Relaxed structures: In2Sn5

In In2Sn5, every Sn atom was replaced by Si or Ge. Each began in the structure of In2Sn5, and the atoms and the lattice relaxed within its symmetry.

In2Sn5 (R-3m), unstable to distortion according to a learned potential, relaxed in PBEsol (VASP):
{"group": "R-3m", "cell": {"a": 5.196, "c": 23.491}, "sites": [["In", "6c", 0, 0, 0.1422], ["Sn", "3a", 0, 0, 0], ["Sn", "6c", 0, 0, 0.2849], ["Sn", "6c", 0, 0, 0.4273]]}

In2Si5 (R-3m), unstable to distortion according to a learned potential, relaxed in PBEsol (VASP):
{"group": "R-3m", "cell": {"a": 4.21, "c": 25.86}, "sites": [["In", "6c", 0, 0, 0.1288], ["Si", "3a", 0, 0, 0], ["Si", "6c", 0, 0, 0.2859], ["Si", "6c", 0, 0, 0.3886]]}

In2Ge5 (R-3m), unstable to distortion according to a learned potential, relaxed in PBEsol (VASP):
{"group": "R-3m", "cell": {"a": 4.691, "c": 23.055}, "sites": [["Ge", "3a", 0, 0, 0], ["Ge", "6c", 0, 0, 0.2876], ["Ge", "6c", 0, 0, 0.4088], ["In", "6c", 0, 0, 0.1354]]}
